Relaxed structures: Ag2CdGeSe2Te2

A uniaxial stress strained Ag2CdGeSe2Te2 along [010]. Positive strain is tensile. Indices refer to the conventional cell of the ordered crystal (C2). The atoms and the rest of the lattice relaxed, so that the only stress is the imposed one.

Ag2CdGeSe2Te2 (C2), relaxed in BLYP (VASP):
{"group": "C2", "cell": {"a": 14.26, "b": 6.357, "c": 6.347, "beta": 115.55}, "sites": [["Ag", "4c", 0.2494, 0.9976, 0.2732], ["Cd", "2a", 0, 0.4937, 0], ["Ge", "2b", 0, 0.024, 0.5], ["Se", "4c", 0.1169, 0.2379, 0.384], ["Te", "4c", 0.127, 0.7742, 0.8556]]}

Ag2CdGeSe2Te2 (C2), relaxed in LDA (CP2K):
{"group": "C2", "cell": {"a": 13.444, "b": 6.046, "c": 6.044, "beta": 115.54}, "sites": [["Ag", "4c", 0.2491, 0.9879, 0.2824], ["Cd", "2a", 0, 0.5033, 0], ["Ge", "2b", 0, 0.029, 0.5], ["Se", "4c", 0.1178, 0.2397, 0.3763], ["Te", "4c", 0.1309, 0.7749, 0.8534]]}

Ag2CdGeSe2Te2 (C2), -1% uniaxial strain along [010], relaxed in r2SCAN (our DFT code):
{"group": "C2", "cell": {"a": 13.824, "b": 6.071, "c": 6.133, "beta": 115.19}, "sites": [["Ag", "4c", 0.2483, 0.9888, 0.2808], ["Cd", "2a", 0, 0.503, 0], ["Ge", "2b", 0, 0.0265, 0.5], ["Se", "4c", 0.1145, 0.2387, 0.3772], ["Te", "4c", 0.1286, 0.7763, 0.8505]]}

Ag2CdGeSe2Te2 (C2), -1% uniaxial strain along [010], relaxed in PBEsol (our DFT code):
{"group": "C2", "cell": {"a": 13.583, "b": 6.03, "c": 6.115, "beta": 115.64}, "sites": [["Ag", "4c", 0.2479, 0.988, 0.2789], ["Cd", "2a", 0, 0.5038, 0], ["Ge", "2b", 0, 0.0279, 0.5], ["Se", "4c", 0.1177, 0.241, 0.3772], ["Te", "4c", 0.1309, 0.7738, 0.8535]]}

Ag2CdGeSe2Te2 (C2), -1% uniaxial strain along [010], relaxed in BLYP (VASP):
{"group": "C2", "cell": {"a": 14.315, "b": 6.293, "c": 6.372, "beta": 115.55}, "sites": [["Ag", "4c", 0.2488, 0.9978, 0.2731], ["Cd", "2a", 0, 0.4936, 0], ["Ge", "2b", 0, 0.0236, 0.5], ["Se", "4c", 0.1167, 0.2384, 0.3842], ["Te", "4c", 0.127, 0.7738, 0.8556]]}

Ag2CdGeSe2Te2 (C2), -0.5% uniaxial strain along [010], relaxed in r2SCAN (our DFT code):
{"group": "C2", "cell": {"a": 13.796, "b": 6.102, "c": 6.12, "beta": 115.19}, "sites": [["Ag", "4c", 0.2487, 0.9889, 0.281], ["Cd", "2a", 0, 0.503, 0], ["Ge", "2b", 0, 0.0266, 0.5], ["Se", "4c", 0.1146, 0.2383, 0.377], ["Te", "4c", 0.1286, 0.7766, 0.8505]]}

Ag2CdGeSe2Te2 (C2), -0.5% uniaxial strain along [010], relaxed in PBEsol (our DFT code):
{"group": "C2", "cell": {"a": 13.554, "b": 6.06, "c": 6.103, "beta": 115.64}, "sites": [["Ag", "4c", 0.2484, 0.988, 0.2792], ["Cd", "2a", 0, 0.5038, 0], ["Ge", "2b", 0, 0.028, 0.5], ["Se", "4c", 0.1178, 0.2406, 0.3768], ["Te", "4c", 0.1309, 0.7741, 0.8536]]}

Ag2CdGeSe2Te2 (C2), -0.5% uniaxial strain along [010], relaxed in BLYP (VASP):
{"group": "C2", "cell": {"a": 14.287, "b": 6.325, "c": 6.36, "beta": 115.55}, "sites": [["Ag", "4c", 0.2491, 0.9977, 0.2732], ["Cd", "2a", 0, 0.4937, 0], ["Ge", "2b", 0, 0.0238, 0.5], ["Se", "4c", 0.1168, 0.2381, 0.3841], ["Te", "4c", 0.127, 0.774, 0.8556]]}

Ag2CdGeSe2Te2 (C2), +0.5% uniaxial strain along [010], relaxed in r2SCAN (our DFT code):
{"group": "C2", "cell": {"a": 13.74, "b": 6.163, "c": 6.094, "beta": 115.18}, "sites": [["Ag", "4c", 0.2496, 0.9889, 0.2815], ["Cd", "2a", 0, 0.503, 0], ["Ge", "2b", 0, 0.0269, 0.5], ["Se", "4c", 0.1147, 0.2376, 0.3764], ["Te", "4c", 0.1286, 0.7771, 0.8507]]}

Ag2CdGeSe2Te2 (C2), +0.5% uniaxial strain along [010], relaxed in PBEsol (our DFT code):
{"group": "C2", "cell": {"a": 13.495, "b": 6.121, "c": 6.078, "beta": 115.64}, "sites": [["Ag", "4c", 0.2495, 0.9881, 0.2799], ["Cd", "2a", 0, 0.5037, 0], ["Ge", "2b", 0, 0.0282, 0.5], ["Se", "4c", 0.118, 0.2397, 0.3762], ["Te", "4c", 0.1309, 0.7747, 0.8539]]}

Ag2CdGeSe2Te2 (C2), +0.5% uniaxial strain along [010], relaxed in BLYP (VASP):
{"group": "C2", "cell": {"a": 14.233, "b": 6.389, "c": 6.335, "beta": 115.54}, "sites": [["Ag", "4c", 0.2497, 0.9976, 0.2733], ["Cd", "2a", 0, 0.4936, 0], ["Ge", "2b", 0, 0.0242, 0.5], ["Se", "4c", 0.117, 0.2376, 0.3839], ["Te", "4c", 0.127, 0.7744, 0.8556]]}

Ag2CdGeSe2Te2 (C2), +1% uniaxial strain along [010], relaxed in r2SCAN (our DFT code):
{"group": "C2", "cell": {"a": 13.712, "b": 6.194, "c": 6.081, "beta": 115.17}, "sites": [["Ag", "4c", 0.2499, 0.4889, 0.7183], ["Cd", "2a", 0, 0.503, 0], ["Ge", "2b", 0, 0.027, 0.5], ["Se", "4c", 0.1148, 0.2373, 0.3762], ["Te", "4c", 0.1287, 0.7774, 0.8508]]}

Ag2CdGeSe2Te2 (C2), +1% uniaxial strain along [010], relaxed in PBEsol (our DFT code):
{"group": "C2", "cell": {"a": 13.467, "b": 6.152, "c": 6.065, "beta": 115.64}, "sites": [["Ag", "4c", 0.2499, 0.4884, 0.7197], ["Cd", "2a", 0, 0.5034, 0], ["Ge", "2b", 0, 0.0282, 0.5], ["Se", "4c", 0.1181, 0.2393, 0.376], ["Te", "4c", 0.1309, 0.775, 0.8542]]}

Ag2CdGeSe2Te2 (C2), +1% uniaxial strain along [010], relaxed in BLYP (VASP):
{"group": "C2", "cell": {"a": 14.208, "b": 6.42, "c": 6.321, "beta": 115.54}, "sites": [["Ag", "4c", 0.25, 0.9977, 0.2734], ["Cd", "2a", 0, 0.4936, 0], ["Ge", "2b", 0, 0.0243, 0.5], ["Se", "4c", 0.1171, 0.2373, 0.3838], ["Te", "4c", 0.127, 0.7746, 0.8556]]}

Ag2CdGeSe2Te2 (C2), +1% uniaxial strain along [010], relaxed in LDA (CP2K):
{"group": "C2", "cell": {"a": 13.39, "b": 6.106, "c": 6.019, "beta": 115.53}, "sites": [["Ag", "4c", 0.2498, 0.4884, 0.7169], ["Cd", "2a", 0, 0.5028, 0], ["Ge", "2b", 0, 0.029, 0.5], ["Se", "4c", 0.118, 0.2388, 0.3759], ["Te", "4c", 0.1309, 0.7754, 0.854]]}

Ag2CdGeSe2Te2 (C2), +1% uniaxial strain along [010], other dimensions held, relaxed in r2SCAN (our DFT code):
{"group": "C2", "cell": {"a": 13.768, "b": 6.194, "c": 6.107, "beta": 115.18}, "sites": [["Ag", "4c", 0.2498, 0.9905, 0.2805], ["Cd", "2a", 0, 0.5009, 0], ["Ge", "2b", 0, 0.0264, 0.5], ["Se", "4c", 0.1149, 0.2373, 0.3779], ["Te", "4c", 0.1282, 0.7772, 0.8512]]}

Ag2CdGeSe2Te2 (C2), +1% uniaxial strain along [010], other dimensions held, relaxed in PBEsol (our DFT code):
{"group": "C2", "cell": {"a": 13.525, "b": 6.152, "c": 6.091, "beta": 115.64}, "sites": [["Ag", "4c", 0.2499, 0.9903, 0.2791], ["Cd", "2a", 0, 0.5009, 0], ["Ge", "2b", 0, 0.0273, 0.5], ["Se", "4c", 0.1183, 0.2393, 0.3781], ["Te", "4c", 0.1304, 0.7748, 0.855]]}

Ag2CdGeSe2Te2 (C2), +1% uniaxial strain along [010], other dimensions held, relaxed in BLYP (VASP):
{"group": "C2", "cell": {"a": 14.262, "b": 6.42, "c": 6.347, "beta": 115.55}, "sites": [["Ag", "4c", 0.2497, 0.9983, 0.2727], ["Cd", "2a", 0, 0.4929, 0], ["Ge", "2b", 0, 0.024, 0.5], ["Se", "4c", 0.1169, 0.2373, 0.3844], ["Te", "4c", 0.1268, 0.7745, 0.8556]]}
